Relaxed structures: Li3BN2

In Li3BN2, one B atom in 4 was replaced by Si, Zn or Ge. All runs used one cell of 24 atoms, in which the atoms and the lattice relaxed.

Li3BN2 (P42/mnm), relaxed in r2SCAN (VASP):
{"group": "P4_2/mnm", "cell": {"a": 4.626, "c": 5.147}, "sites": [["B", "2a", 0, 0, 0], ["Li", "2b", 0, 0, 0.5], ["Li", "4d", 0, 0.5, 0.25], ["N", "4f", 0.2045, 0.2045, 0]]}

Si substituting for B in Li3BN2 (P42/mnm), 1 in 4, spin-polarized, relaxed in r2SCAN (VASP):
24
Lattice="-4.7995 4.7995 0 -4.6202 -4.6202 0.0065 4.7061 -0.0934 5.258" pbc="T T T"
N -0.972 -0.971 0.036
B -0.023 -0.022 0.005
Li -2.404 2.397 0.121
Li -4.762 -2.14 1.33
Li -6.941 0.039 1.33
Li -2.379 0.023 1.323
Li -4.778 2.422 1.323
N -1.17 -3.353 2.649
Si -2.626 -2.625 2.601
N -3.355 -1.169 2.649
Li 0.072 0.073 2.586
N -1.462 1.441 2.622
B -2.417 2.384 2.609
N -3.36 3.339 2.622
Li -4.509 0.292 2.937
Li 0.005 -2.286 3.933
Li 2.402 -0.121 3.95
Li -2.288 0.006 3.933
Li -0.122 2.403 3.95
Li -2.435 2.366 5.009
N -0.946 -0.944 5.218
B 0.004 0.005 5.238
N -3.791 1.01 5.16
N 0.953 0.954 5.222

Si substituting for B in Li3BN2 (P42/mnm), 1 in 4, spin-polarized, relaxed in PBEsol (VASP):
24
Lattice="-4.8097 4.8097 0 -4.629 -4.629 0.0032 4.7175 -0.0922 5.2274" pbc="T T T"
N -0.965 -0.964 0.029
B -0.011 -0.01 0.007
Li -2.407 2.404 0.139
Li -4.769 -2.158 1.309
Li -6.969 0.042 1.309
Li -2.362 0.028 1.309
Li -4.783 2.449 1.309
N -1.171 -3.361 2.619
Si -2.648 -2.646 2.598
N -3.362 -1.17 2.619
Li 0.072 0.073 2.585
N -1.462 1.44 2.604
B -2.425 2.386 2.601
N -3.371 3.349 2.604
Li -4.547 0.264 2.814
Li 0.01 -2.305 3.908
Li 2.418 -0.13 3.926
Li -2.306 0.012 3.908
Li -0.132 2.419 3.926
Li -2.426 2.385 5.035
N -0.948 -0.947 5.186
B 0.006 0.008 5.207
N -3.779 1.032 5.176
N 0.961 0.962 5.19

Zn substituting for B in Li3BN2 (P42/mnm), 1 in 4, spin-polarized, relaxed in r2SCAN (VASP):
{"group": "Immm", "cell": {"a": 6.415, "b": 7.064, "c": 10.443}, "sites": [["B", "2b", 0, 0.5, 0.5], ["B", "4i", 0, 0, 0.259], ["Li", "2a", 0, 0, 0], ["Li", "2c", 0, 0, 0.5], ["Li", "4j", 0, 0.5, 0.267], ["Li", "16o", 0.2424, 0.2405, 0.1272], ["N", "4g", 0, 0.2517, 0], ["N", "4h", 0, 0.3093, 0.5], ["N", "8m", 0.2089, 0, 0.2618], ["Zn", "2d", 0, 0.5, 0]]}

Zn substituting for B in Li3BN2 (P42/mnm), 1 in 4, spin-polarized, relaxed in PBEsol (VASP):
{"group": "Immm", "cell": {"a": 6.454, "b": 7.044, "c": 10.376}, "sites": [["B", "2b", 0, 0.5, 0.5], ["B", "4i", 0, 0, 0.258], ["Li", "2a", 0, 0, 0], ["Li", "2c", 0, 0, 0.5], ["Li", "4j", 0, 0.5, 0.2625], ["Li", "16o", 0.2443, 0.2387, 0.1264], ["N", "4g", 0, 0.2512, 0], ["N", "4h", 0, 0.3078, 0.5], ["N", "8m", 0.2088, 0, 0.2613], ["Zn", "2d", 0, 0.5, 0]]}

Ge substituting for B in Li3BN2 (P42/mnm), 1 in 4, spin-polarized, relaxed in r2SCAN (VASP):
24
Lattice="-4.8171 4.8171 0 -4.6515 -4.6515 0 4.7343 -0.0828 5.2809" pbc="T T T"
N -3.713 -3.705 0.018
N -0.956 -0.947 0.018
B -0.009 0 0.1
Li -4.881 -2.175 1.34
Li -7.001 -0.055 1.34
Li -2.485 0.22 1.34
Li -4.605 2.34 1.34
Ge -2.334 -2.326 2.061
B -2.417 2.408 2.647
N -1.469 1.46 2.726
N -3.365 3.356 2.726
Li -0.009 0 2.8
N -1.238 -3.423 2.9
N -3.431 -1.229 2.9
Li -4.743 0.083 3.127
Li 0.066 -2.363 4.015
Li 2.354 -0.074 4.015
Li -2.371 0.074 4.015
Li -0.083 2.362 4.015
Li -2.334 -2.326 4.616
Li -2.417 2.408 4.873
N -0.959 -0.95 5.205
N 0.941 0.95 5.205
B -0.009 0 5.258

Ge substituting for B in Li3BN2 (P42/mnm), 1 in 4, spin-polarized, relaxed in PBEsol (VASP) (doubtful):
24
Lattice="-4.8206 4.8206 0 -4.6286 -4.6286 0 4.7246 -0.096 5.256" pbc="T T T"
N -3.68 -3.672 0.05
N -0.966 -0.957 0.05
B -0.009 0 0.098
Li -4.866 -2.169 1.34
Li -6.998 -0.037 1.34
Li -2.469 0.229 1.34
Li -4.6 2.36 1.34
Ge -2.323 -2.315 2.025
B -2.419 2.41 2.628
N -1.466 1.458 2.719
N -3.371 3.363 2.719
Li -0.009 0 2.777
N -1.226 -3.412 2.878
N -3.42 -1.217 2.878
Li -4.733 0.096 2.999
Li 0.064 -2.362 4.005
Li 2.353 -0.072 4.005
Li -2.371 0.072 4.005
Li -0.081 2.362 4.005
Li -2.323 -2.315 4.6
Li -2.419 2.41 4.828
N -0.963 -0.955 5.198
B -0.009 0 5.25
N 0.946 0.954 5.198
